Crystal record: Ca2Cu3Zn (R-3m)

This crystal was derived from Ca2Rh3Zn (R-3m) by replacing Rh by Cu.

Method
VASP relaxed the cell in PBEsol, with PBE PAW potentials (Ca_sv, Cu, Zn), a 500 eV cutoff, Gaussian smearing of 0.1 eV. That geometry also served for the hybrid HSE06 (VASP). A copy was also relaxed with the machine-learned potential SevenNet-0.

Computing times, on virtual CPUs of a shared Intel Xeon server
Method | k-points | One run
PBEsol (VASP) | 8×8×8 | not given
r2SCAN (GPAW) | 8×8×8 | 4.9 min on 4 CPUs
MS0 (VASP) | 8×8×8 | not given
HSE06 (VASP) | 6×6×6 | not given
SevenNet-0 | n/a | under 1 s on 1 CPU
One run is the wall time to compute the 6-atom cell from scratch, at fixed geometry with those k-points, plus any analysis of its bands, orbitals and charges, which differs between methods. HSE06 (VASP) takes its exact exchange from every second k-point along each axis.

HSE06 tends to make a metal's bands too wide and its moments too large, so a GGA is often nearer to measurement. The density of states is a broadened average over interpolated bands, and can be 20% or more from the value at the Fermi level itself.

Structure
data_Ca2Cu3Zn
_symmetry_space_group_name_H-M 'R-3m'
_symmetry_Int_Tables_number 166
_cell_length_a 5.321
_cell_length_b 5.321
_cell_length_c 12.721
_cell_angle_alpha 90
_cell_angle_beta 90
_cell_angle_gamma 120
loop_
_atom_site_label
_atom_site_fract_x
_atom_site_fract_y
_atom_site_fract_z
Ca1 0 0 0.3751
Zn1 0 0 0
Cu1 0 0.5 0.5

Stability
At 0 K, SevenNet-0 finds no imaginary vibration in a supercell of 48 atoms.

Properties
Property | PBEsol | HSE06 | SevenNet-0
Formation energy (eV/atom) | −0.124 | n/a | −0.158
Volume per atom (Å³) | 17.33 | n/a | 18.29
Bulk modulus (GPa) | n/a | n/a | 60
Density of states at E_F (states/eV per atom) | 0.49 | 0.35 | n/a

It has no band gap in PBEsol. It has none in HSE06 either.